Relaxed structures: InGa2N3

In InGa2N3, one Ga atom in 12 (site 3 of 4) was replaced by Mn, Zn or Ge. All runs used one cell of 36 atoms, in which the atoms and the lattice relaxed.

Mn substituting for Ga (site 3 of 4) in InGa2N3 (P3m1), 1 in 12, spin-polarized, relaxed in PBEsol (VASP):
{"group": "P31m", "cell": {"a": 5.726, "c": 16.124}, "sites": [["Ga", "1a", 0, 0, 0.5151], ["Ga", "2b", "1/3", "2/3", 0.5149], ["Ga", "2b", "1/3", "2/3", 0.829], ["Ga", "3c", 0, 0.6639, 0.9848], ["Ga", "3c", 0, 0.6655, 0.6732], ["In", "1a", 0, 0, 0.1583], ["In", "2b", "1/3", "2/3", 0.1563], ["In", "3c", 0, 0.6659, 0.343], ["Mn", "1a", 0, 0, 0.8268], ["N", "1a", 0, 0, 0.2903], ["N", "1a", 0, 0, 0.6365], ["N", "1a", 0, 0, 0.9441], ["N", "2b", "1/3", "2/3", 0.289], ["N", "2b", "1/3", "2/3", 0.6357], ["N", "2b", "1/3", "2/3", 0.9495], ["N", "3c", 0, 0.6602, 0.794], ["N", "3c", 0, 0.6666, 0.4779], ["N", "3c", 0, 0.6689, 0.1039]]}

Zn substituting for Ga (site 3 of 4) in InGa2N3 (P3m1), 1 in 12, spin-polarized, relaxed in PBEsol (VASP):
{"group": "P31m", "cell": {"a": 5.702, "c": 16.264}, "sites": [["Ga", "1a", 0, 0, 0.5153], ["Ga", "2b", "1/3", "2/3", 0.5145], ["Ga", "2b", "1/3", "2/3", 0.8288], ["Ga", "3c", 0, 0.6654, 0.6727], ["Ga", "3c", 0, 0.6686, 0.9853], ["In", "1a", 0, 0, 0.1568], ["In", "2b", "1/3", "2/3", 0.1588], ["In", "3c", 0, 0.6677, 0.3438], ["N", "1a", 0, 0, 0.2883], ["N", "1a", 0, 0, 0.6346], ["N", "1a", 0, 0, 0.9532], ["N", "2b", "1/3", "2/3", 0.2897], ["N", "2b", "1/3", "2/3", 0.6332], ["N", "2b", "1/3", "2/3", 0.9497], ["N", "3c", 0, 0.655, 0.791], ["N", "3c", 0, 0.6648, 0.1053], ["N", "3c", 0, 0.6672, 0.4764], ["Zn", "1a", 0, 0, 0.8288]]}

Ge substituting for Ga (site 3 of 4) in InGa2N3 (P3m1), 1 in 12, relaxed in PBEsol (VASP):
{"group": "P31m", "cell": {"a": 5.703, "c": 16.305}, "sites": [["Ga", "1a", 0, 0, 0.5129], ["Ga", "2b", "1/3", "2/3", 0.5139], ["Ga", "2b", "1/3", "2/3", 0.8298], ["Ga", "3c", 0, 0.6631, 0.9878], ["Ga", "3c", 0, 0.6686, 0.6692], ["Ge", "1a", 0, 0, 0.8295], ["In", "1a", 0, 0, 0.1597], ["In", "2b", "1/3", "2/3", 0.1587], ["In", "3c", 0, 0.6659, 0.3436], ["N", "1a", 0, 0, 0.2901], ["N", "1a", 0, 0, 0.6345], ["N", "1a", 0, 0, 0.9448], ["N", "2b", "1/3", "2/3", 0.2893], ["N", "2b", "1/3", "2/3", 0.6365], ["N", "2b", "1/3", "2/3", 0.9479], ["N", "3c", 0, 0.6661, 0.4791], ["N", "3c", 0, 0.668, 0.1037], ["N", "3c", 0, 0.6782, 0.792]]}
